Relaxed structures: TiPt3

Biaxial strain was applied to TiPt3 in the (110) plane. Positive strain is tensile. The atoms and the rest of the lattice relaxed, so that the only stress is the imposed one.

TiPt3 (Pm-3m), -0.5% biaxial strain in the (110) plane, relaxed in PBEsol (VASP):
{"group": "Cmmm", "cell": {"a": 5.485, "b": 5.535, "c": 3.879}, "sites": [["Pt", "2b", 0, 0.5, 0], ["Pt", "4f", 0.25, 0.25, 0.5], ["Ti", "2a", 0, 0, 0]]}

TiPt3 (Pm-3m), -0.5% biaxial strain in the (110) plane, relaxed in PBE (SIESTA):
{"group": "Cmmm", "cell": {"a": 5.55, "b": 5.599, "c": 3.924}, "sites": [["Pt", "2b", 0, 0.5, 0], ["Pt", "4f", 0.25, 0.25, 0.5], ["Ti", "2a", 0, 0, 0]]}

TiPt3 (Pm-3m), +0.5% biaxial strain in the (110) plane, relaxed in PBEsol (VASP):
{"group": "Cmmm", "cell": {"a": 5.493, "b": 5.541, "c": 3.918}, "sites": [["Pt", "2b", 0, 0.5, 0], ["Pt", "4f", 0.25, 0.25, 0.5], ["Ti", "2a", 0, 0, 0]]}

TiPt3 (Pm-3m), +0.5% biaxial strain in the (110) plane, relaxed in PBE (SIESTA):
{"group": "Cmmm", "cell": {"a": 5.554, "b": 5.605, "c": 3.964}, "sites": [["Pt", "2b", 0, 0.5, 0], ["Pt", "4f", 0.25, 0.25, 0.5], ["Ti", "2a", 0, 0, 0]]}

TiPt3 (Pm-3m), +1% biaxial strain in the (110) plane, relaxed in PBEsol (VASP):
{"group": "Cmmm", "cell": {"a": 5.474, "b": 5.568, "c": 3.937}, "sites": [["Pt", "2b", 0, 0.5, 0], ["Pt", "4f", 0.25, 0.25, 0.5], ["Ti", "2a", 0, 0, 0]]}

TiPt3 (Pm-3m), +1% biaxial strain in the (110) plane, relaxed in PBE (SIESTA):
{"group": "Cmmm", "cell": {"a": 5.533, "b": 5.633, "c": 3.983}, "sites": [["Pt", "2b", 0, 0.5, 0], ["Pt", "4f", 0.25, 0.25, 0.5], ["Ti", "2a", 0, 0, 0]]}

TiPt3 (Pm-3m), +1% biaxial strain in the (110) plane, other dimensions held, relaxed in PBEsol (VASP):
{"group": "Cmmm", "cell": {"a": 5.513, "b": 5.568, "c": 3.937}, "sites": [["Pt", "2b", 0, 0.5, 0], ["Pt", "4f", 0.25, 0.25, 0.5], ["Ti", "2a", 0, 0, 0]]}

TiPt3 (Pm-3m), +1% biaxial strain in the (110) plane, other dimensions held, relaxed in PBE (SIESTA):
{"group": "Cmmm", "cell": {"a": 5.577, "b": 5.633, "c": 3.983}, "sites": [["Pt", "2b", 0, 0.5, 0], ["Pt", "4f", 0.25, 0.25, 0.5], ["Ti", "2a", 0, 0, 0]]}
